Relaxed structures: InGa2N3

In InGa2N3, every In atom was replaced by Al, Sc, Sb or Bi. Each began in the structure of InGa2N3, and the atoms and the lattice relaxed within its symmetry.

ScGa2N3 (P3m1), relaxed in LDA:
{"group": "P3m1", "cell": {"a": 3.24, "c": 15.764}, "sites": [["Ga", "1a", 0, 0, 0.6758], ["Ga", "1a", 0, 0, 0.997], ["Ga", "1c", "2/3", "1/3", 0.1577], ["Ga", "1c", "2/3", "1/3", 0.8363], ["N", "1a", 0, 0, 0.1203], ["N", "1a", 0, 0, 0.457], ["N", "1a", 0, 0, 0.7992], ["N", "1c", "2/3", "1/3", 0.2795], ["N", "1c", "2/3", "1/3", 0.6379], ["N", "1c", "2/3", "1/3", 0.9597], ["Sc", "1a", 0, 0, 0.3249], ["Sc", "1c", "2/3", "1/3", 0.5046]]}

SbGa2N3 (P3m1), unstable to distortion according to a learned potential, relaxed in LDA:
{"group": "P3m1", "cell": {"a": 3.182, "c": 17.485}, "sites": [["Ga", "1a", 0, 0, 0.6981], ["Ga", "1a", 0, 0, 0.99], ["Ga", "1c", "2/3", "1/3", 0.1358], ["Ga", "1c", "2/3", "1/3", 0.844], ["N", "1a", 0, 0, 0.1019], ["N", "1a", 0, 0, 0.4604], ["N", "1a", 0, 0, 0.8102], ["N", "1c", "2/3", "1/3", 0.2471], ["N", "1c", "2/3", "1/3", 0.6658], ["N", "1c", "2/3", "1/3", 0.9559], ["Sb", "1a", 0, 0, 0.3152], ["Sb", "1c", "2/3", "1/3", 0.5256]]}

BiGa2N3 (P3m1), held on the lattice of InGa2N3, relaxed in LDA:
{"group": "P3m1", "cell": {"a": 3.26, "c": 16.088}, "sites": [["Bi", "1a", 0, 0, 0.3129], ["Bi", "1c", "2/3", "1/3", 0.5269], ["Ga", "1a", 0, 0, 0.7001], ["Ga", "1a", 0, 0, 0.9852], ["Ga", "1c", "2/3", "1/3", 0.1276], ["Ga", "1c", "2/3", "1/3", 0.8418], ["N", "1a", 0, 0, 0.1034], ["N", "1a", 0, 0, 0.4531], ["N", "1a", 0, 0, 0.818], ["N", "1c", "2/3", "1/3", 0.2447], ["N", "1c", "2/3", "1/3", 0.6762], ["N", "1c", "2/3", "1/3", 0.9602]]}
